Relaxed structures: Pd3InSn2

In Pd3InSn2, one In atom in 6 was replaced by Zn, Ga or Cd. All runs used one cell of 36 atoms, in which the atoms and the lattice relaxed.

Pd3InSn2 (C2/m), relaxed in r2SCAN:
{"group": "C2/m", "cell": {"a": 7.08, "b": 12.261, "c": 5.572, "beta": 90.02}, "sites": [["In", "4i", 0.1624, 0.5, 0.7496], ["Pd", "2a", 0, 0, 0], ["Pd", "2c", 0, 0, 0.5], ["Pd", "4g", 0, 0.33, 0], ["Pd", "4h", 0, 0.3298, 0.5], ["Sn", "8j", 0.169, 0.1648, 0.7496]]}

Pd3InSn2 (C2/m), relaxed in PBEsol:
{"group": "C2/m", "cell": {"a": 7.041, "b": 12.217, "c": 5.515, "beta": 90.01}, "sites": [["In", "4i", 0.1617, 0.5, 0.7496], ["Pd", "2a", 0, 0, 0], ["Pd", "2c", 0, 0, 0.5], ["Pd", "4g", 0, 0.3296, 0], ["Pd", "4h", 0, 0.3294, 0.5], ["Sn", "8j", 0.1689, 0.1646, 0.7497]]}

Pd3InSn2 (C2/m), relaxed in HSE06:
{"group": "C2/m", "cell": {"a": 7.066, "b": 12.239, "c": 5.582, "beta": 90.04}, "sites": [["In", "4i", 0.1619, 0.5, 0.7497], ["Pd", "2a", 0, 0, 0], ["Pd", "2c", 0, 0, 0.5], ["Pd", "4g", 0, 0.3293, 0], ["Pd", "4h", 0, 0.3292, 0.5], ["Sn", "8j", 0.1692, 0.1647, 0.7495]]}

Zn substituting for In in Pd3InSn2 (C2/m), 1 in 6, relaxed in r2SCAN:
36
Lattice="0 -7.0757 -5.5834 -6.0493 3.5423 -5.589 6.0493 3.5423 -5.589" pbc="T T T"
Pd 0 0.016 -13.978
In 0 -2.339 -12.595
Sn -2.045 1.187 -12.627
Sn 2.045 1.187 -12.627
In 0 4.771 -12.629
Sn -4.004 -2.356 -12.502
Sn 4.004 -2.356 -12.502
Pd -3.983 0.003 -11.163
Pd 0 0.027 -11.186
Pd 3.983 0.003 -11.163
Pd 0 7.077 -11.167
Sn -1.978 -1.247 -9.771
Sn 1.978 -1.247 -9.771
In 0 2.377 -9.775
Pd -1.921 -3.607 -8.377
Pd 1.921 -3.607 -8.377
Pd -3.998 -0.003 -8.391
Pd 0 0.005 -8.383
Pd 3.998 -0.003 -8.391
Pd -2.057 3.543 -8.389
Pd 2.057 3.543 -8.389
Sn -2.017 1.202 -7.006
Sn 2.017 1.202 -7.006
In 0 -2.303 -6.904
Pd -4.016 -0.007 -5.602
Pd 4.016 -0.007 -5.602
Pd 0 0.133 -5.567
Pd -1.947 3.481 -5.571
Pd 1.947 3.481 -5.571
In 0 -4.704 -4.193
Sn -1.968 -1.177 -4.19
Sn 1.968 -1.177 -4.19
Sn -4.006 2.344 -4.183
Sn 4.006 2.344 -4.183
Zn 0 2.378 -4.201
Pd 0 0.148 -2.797

Zn substituting for In in Pd3InSn2 (C2/m), 1 in 6, relaxed in PBEsol:
36
Lattice="0 -7.0274 -5.522 -6.0445 3.5161 -5.5251 6.0445 3.5161 -5.5251" pbc="T T T"
Pd 0 0.013 -13.82
In 0 -2.337 -12.452
Sn -2.038 1.171 -12.481
Sn 2.038 1.171 -12.481
In 0 4.723 -12.483
Sn -4.003 -2.348 -12.36
Sn 4.003 -2.348 -12.36
Pd 0 0.024 -11.06
Pd -3.975 0.002 -11.037
Pd 3.975 0.002 -11.037
Pd 0 7.025 -11.04
Sn -1.974 -1.237 -9.661
Sn 1.974 -1.237 -9.661
In 0 2.37 -9.666
Pd -1.931 -3.585 -8.283
Pd 1.931 -3.585 -8.283
Pd -3.99 -0.005 -8.297
Pd 0 0.004 -8.29
Pd 3.99 -0.005 -8.297
Pd -2.06 3.515 -8.293
Pd 2.06 3.515 -8.293
Sn -2.012 1.185 -6.929
Sn 2.012 1.185 -6.929
In 0 -2.299 -6.83
Pd -4.005 -0.009 -5.538
Pd 4.005 -0.009 -5.538
Pd 0 0.135 -5.504
Pd -1.952 3.453 -5.507
Pd 1.952 3.453 -5.507
Zn 0 2.374 -4.151
In 0 -4.66 -4.149
Sn -1.961 -1.164 -4.142
Sn 1.961 -1.164 -4.142
Sn -4.009 2.331 -4.137
Sn 4.009 2.331 -4.137
Pd 0 0.151 -2.765

Zn substituting for In in Pd3InSn2 (C2/m), 1 in 6, relaxed in HSE06:
36
Lattice="0 -7.1332 -5.6241 -5.9342 3.5756 -5.6355 5.9342 3.5756 -5.6355" pbc="T T T"
Pd 0 0.036 -14.094
In 0 -2.304 -12.707
Sn -2.015 1.233 -12.737
Sn 2.015 1.233 -12.737
In 0 4.849 -12.73
Sn -3.925 -2.337 -12.594
Sn 3.925 -2.337 -12.594
Pd 0 0.044 -11.277
Pd 0 7.141 -11.257
Pd -3.893 0.007 -11.248
Pd 3.893 0.007 -11.248
Sn -1.935 -1.289 -9.848
Sn 1.935 -1.289 -9.848
In 0 2.371 -9.842
Pd -3.918 -0.002 -8.459
Pd 3.918 -0.002 -8.459
Pd -2.028 3.583 -8.46
Pd 2.028 3.583 -8.46
Pd -1.867 -3.632 -8.436
Pd 1.867 -3.632 -8.436
Pd 0 0.005 -8.446
Sn -1.987 1.25 -7.061
Sn 1.987 1.25 -7.061
In 0 -2.287 -6.94
Pd -3.942 -0.006 -5.647
Pd 3.942 -0.006 -5.647
Pd 0 0.126 -5.616
Pd -1.904 3.52 -5.624
Pd 1.904 3.52 -5.624
In 0 -4.771 -4.234
Sn -1.931 -1.22 -4.225
Sn 1.931 -1.22 -4.225
Sn -3.918 2.343 -4.216
Sn 3.918 2.343 -4.216
Zn 0 2.351 -4.244
Pd 0 0.14 -2.814

Ga substituting for In in Pd3InSn2 (C2/m), 1 in 6, relaxed in r2SCAN:
36
Lattice="0 -7.0327 -5.584 -6.0882 3.5174 -5.5854 6.0882 3.5174 -5.5854" pbc="T T T"
Pd 0 0.023 -13.978
In 0 -2.326 -12.612
Sn -2.059 1.158 -12.632
Sn 2.059 1.158 -12.632
In 0 4.726 -12.63
Sn -4.012 -2.372 -12.46
Sn 4.012 -2.372 -12.46
Pd -4.003 0.006 -11.163
Pd 0 0.028 -11.182
Pd 4.003 0.006 -11.163
Pd 0 7.019 -11.162
Sn -1.992 -1.234 -9.767
Sn 1.992 -1.234 -9.767
In 0 2.375 -9.761
Pd -1.903 -3.611 -8.377
Pd 1.903 -3.611 -8.377
Pd -4.037 -0.011 -8.395
Pd 0 -0.008 -8.379
Pd 4.037 -0.011 -8.395
Pd -2.081 3.521 -8.379
Pd 2.081 3.521 -8.379
Sn -2.044 1.165 -7.031
Sn 2.044 1.165 -7.031
In 0 -2.288 -6.878
Pd -4.042 -0.012 -5.599
Pd 4.042 -0.012 -5.599
Pd 0 0.182 -5.559
Pd -1.914 3.428 -5.559
Pd 1.914 3.428 -5.559
In 0 -4.658 -4.211
Sn -1.971 -1.15 -4.189
Sn 1.971 -1.15 -4.189
Sn -4.03 2.343 -4.182
Sn 4.03 2.343 -4.182
Ga 0 2.378 -4.185
Pd 0 0.194 -2.794

Ga substituting for In in Pd3InSn2 (C2/m), 1 in 6, relaxed in PBEsol:
36
Lattice="0 -6.9955 -5.5237 -6.0712 3.499 -5.5253 6.0712 3.499 -5.5253" pbc="T T T"
Pd 0 0.024 -13.828
In 0 -2.319 -12.476
Sn -2.049 1.151 -12.491
Sn 2.049 1.151 -12.491
In 0 4.693 -12.49
Sn -4.004 -2.36 -12.33
Sn 4.004 -2.36 -12.33
Pd 0 0.028 -11.06
Pd -3.989 0.006 -11.043
Pd 3.989 0.006 -11.043
Pd 0 6.983 -11.043
Sn -1.984 -1.225 -9.661
Sn 1.984 -1.225 -9.661
In 0 2.37 -9.657
Pd -1.907 -3.59 -8.286
Pd 1.907 -3.59 -8.286
Pd -4.022 -0.012 -8.304
Pd 0 -0.003 -8.288
Pd 4.022 -0.012 -8.304
Pd -2.076 3.5 -8.289
Pd 2.076 3.5 -8.289
Sn -2.037 1.157 -6.953
Sn 2.037 1.157 -6.953
In 0 -2.282 -6.808
Pd -4.026 -0.013 -5.537
Pd 4.026 -0.013 -5.537
Pd 0 0.177 -5.502
Pd -1.917 3.413 -5.501
Pd 1.917 3.413 -5.501
In 0 -4.627 -4.168
Sn -1.963 -1.144 -4.142
Sn 1.963 -1.144 -4.142
Sn -4.022 2.331 -4.138
Sn 4.022 2.331 -4.138
Ga 0 2.372 -4.14
Pd 0 0.19 -2.764

Ga substituting for In in Pd3InSn2 (C2/m), 1 in 6, relaxed in HSE06:
36
Lattice="0 -7.0208 -5.6216 -6.0402 3.5121 -5.6237 6.0402 3.5121 -5.6237" pbc="T T T"
Pd 0 0.046 -14.08
In 0 -2.28 -12.705
Sn -2.063 1.151 -12.741
Sn 2.063 1.151 -12.741
In 0 4.75 -12.735
Sn -3.964 -2.371 -12.518
Sn 3.964 -2.371 -12.518
Pd 0 0.059 -11.258
Pd -2.007 3.485 -11.264
Pd 2.007 3.485 -11.264
Pd -3.962 0.007 -11.236
Pd 3.962 0.007 -11.236
Pd 0 7.002 -11.233
Sn -1.97 -1.248 -9.83
Sn 1.97 -1.248 -9.83
In 0 2.365 -9.796
Pd -4.018 -0.02 -8.459
Pd 4.018 -0.02 -8.459
Pd -1.852 -3.625 -8.427
Pd 1.852 -3.625 -8.427
Pd 0 -0.01 -8.432
Pd -2.074 3.519 -8.435
Pd 2.074 3.519 -8.435
Sn -2.055 1.157 -7.082
Sn 2.055 1.157 -7.082
In 0 -2.257 -6.9
Pd 0 0.203 -5.604
Pd -1.874 3.413 -5.601
Pd 1.874 3.413 -5.601
In 0 -4.657 -4.26
Sn -1.951 -1.146 -4.219
Sn 1.951 -1.146 -4.219
Sn -3.982 2.336 -4.21
Sn 3.982 2.336 -4.21
Ga 0 2.358 -4.226
Pd 0 0.229 -2.807

Cd substituting for In in Pd3InSn2 (C2/m), 1 in 6, relaxed in r2SCAN:
36
Lattice="0 -7.1041 -5.5684 -6.1052 3.5557 -5.5731 6.1052 3.5557 -5.5731" pbc="T T T"
Pd 0 -0.001 -13.924
Sn -4.102 -2.331 -12.566
Sn 4.102 -2.331 -12.566
In 0 -2.4 -12.518
Sn -2.01 1.219 -12.53
Sn 2.01 1.219 -12.53
In 0 4.724 -12.536
Pd -2.111 -3.535 -11.15
Pd 2.111 -3.535 -11.15
Pd -4.028 -0.002 -11.138
Pd 0 0.001 -11.143
Pd 4.028 -0.002 -11.138
In 0 2.393 -9.759
Sn -2.009 -1.21 -9.746
Sn 2.009 -1.21 -9.746
Pd -4.02 0.006 -8.353
Pd 0 0.013 -8.359
Pd 4.02 0.006 -8.353
Pd -2.069 3.55 -8.363
Pd 2.069 3.55 -8.363
Pd -2.102 -3.536 -8.349
Pd 2.102 -3.536 -8.349
In 0 -2.397 -6.982
Sn -2.006 1.22 -6.95
Sn 2.006 1.22 -6.95
Pd 0 -7.096 -5.567
Pd -4.027 0.005 -5.574
Pd 0 -0.02 -5.578
Pd 4.027 0.005 -5.574
In 0 -4.715 -4.164
Sn -2.014 -1.21 -4.178
Sn 2.014 -1.21 -4.178
Sn -4.094 2.342 -4.175
Sn 4.094 2.342 -4.175
Cd 0 2.404 -4.185
Pd 0 -0.019 -2.784

Cd substituting for In in Pd3InSn2 (C2/m), 1 in 6, relaxed in PBEsol:
36
Lattice="0 -7.0576 -5.5124 -6.0889 3.5309 -5.515 6.0889 3.5309 -5.515" pbc="T T T"
Pd 0 -0.005 -13.78
In 0 -2.395 -12.387
Sn -4.094 -2.321 -12.435
Sn 4.094 -2.321 -12.435
Sn -2.002 1.204 -12.402
Sn 2.002 1.204 -12.402
In 0 4.682 -12.408
Pd -2.108 -3.514 -11.034
Pd 2.108 -3.514 -11.034
Pd -4.013 -0.003 -11.024
Pd 0 0 -11.029
Pd 4.013 -0.003 -11.024
In 0 2.383 -9.657
Sn -2.001 -1.199 -9.647
Sn 2.001 -1.199 -9.647
Pd -2.099 -3.516 -8.267
Pd 2.099 -3.516 -8.267
Pd -4.004 0.005 -8.267
Pd 0 0.01 -8.272
Pd 4.004 0.005 -8.267
Pd -2.069 3.525 -8.275
Pd 2.069 3.525 -8.275
In 0 -2.391 -6.911
Sn -1.996 1.207 -6.876
Sn 1.996 1.207 -6.876
Pd 0 -7.05 -5.511
Pd -4.013 0.003 -5.516
Pd 0 -0.02 -5.519
Pd 4.013 0.003 -5.516
In 0 -4.676 -4.121
Sn -2.006 -1.199 -4.135
Sn 2.006 -1.199 -4.135
Sn -4.086 2.328 -4.132
Sn 4.086 2.328 -4.132
Cd 0 2.394 -4.143
Pd 0 -0.016 -2.757

Cd substituting for In in Pd3InSn2 (C2/m), 1 in 6, relaxed in HSE06:
36
Lattice="0 -7.1164 -5.5795 -6.0685 3.5651 -5.5883 6.0685 3.5651 -5.5883" pbc="T T T"
Pd 0 0.004 -13.957
Sn -4.083 -2.318 -12.605
Sn 4.083 -2.318 -12.605
Sn -1.992 1.24 -12.556
Sn 1.992 1.24 -12.556
In 0 4.741 -12.563
In 0 -2.398 -12.546
Pd -2.116 -3.533 -11.178
Pd 2.116 -3.533 -11.178
Pd -3.996 0 -11.166
Pd 0 0.001 -11.17
Pd 3.996 0 -11.166
Sn -1.995 -1.219 -9.769
Sn 1.995 -1.219 -9.769
In 0 2.395 -9.789
Pd -2.106 -3.536 -8.368
Pd 2.106 -3.536 -8.368
Pd -3.987 0.01 -8.372
Pd 0 0.018 -8.38
Pd 3.987 0.01 -8.372
Pd -2.063 3.559 -8.386
Pd 2.063 3.559 -8.386
In 0 -2.397 -7.002
Sn -1.989 1.239 -6.965
Sn 1.989 1.239 -6.965
Pd 0 -7.105 -5.579
Pd -3.992 0.008 -5.586
Pd 0 -0.023 -5.592
Pd 3.992 0.008 -5.586
In 0 -4.729 -4.172
Sn -2 -1.226 -4.188
Sn 2 -1.226 -4.188
Sn -4.074 2.336 -4.186
Sn 4.074 2.336 -4.186
Cd 0 2.407 -4.196
Pd 0 -0.026 -2.792
